Relaxed structures: AlN

Shear strain was applied to AlN between [0001] and [1-100]. The strain is the decrease of the right angle between them, in hundredths of a radian. Only the atoms relaxed in the strained cells.

AlN (P63mc), +1.2% shear strain between [0001] and [1-100], relaxed in PBE (VASP):
{"group": "Cm", "cell": {"a": 5.419, "b": 3.129, "c": 5.017, "beta": 90.69}, "sites": [["Al", "2a", 0.167, 0.5, 0.9993], ["Al", "2a", 0.3337, 0, 0.4993], ["N", "2a", 0.1663, 0.5, 0.3807], ["N", "2a", 0.3329, 0, 0.8807]]}

AlN (P63mc), +2.4% shear strain between [0001] and [1-100], relaxed in PBE (VASP):
{"group": "Cm", "cell": {"a": 5.419, "b": 3.129, "c": 5.017, "beta": 91.38}, "sites": [["Al", "2a", 0.1674, 0.5, 0.9993], ["Al", "2a", 0.3341, 0, 0.4993], ["N", "2a", 0.166, 0.5, 0.3807], ["N", "2a", 0.3325, 0, 0.8807]]}

AlN (P63mc), +3.6% shear strain between [0001] and [1-100], relaxed in PBE (VASP):
{"group": "Cm", "cell": {"a": 5.42, "b": 3.129, "c": 5.017, "beta": 92.06}, "sites": [["Al", "2a", 0.1678, 0.5, 0.9993], ["Al", "2a", 0.3345, 0, 0.4993], ["N", "2a", 0.1657, 0.5, 0.3807], ["N", "2a", 0.332, 0, 0.8807]]}
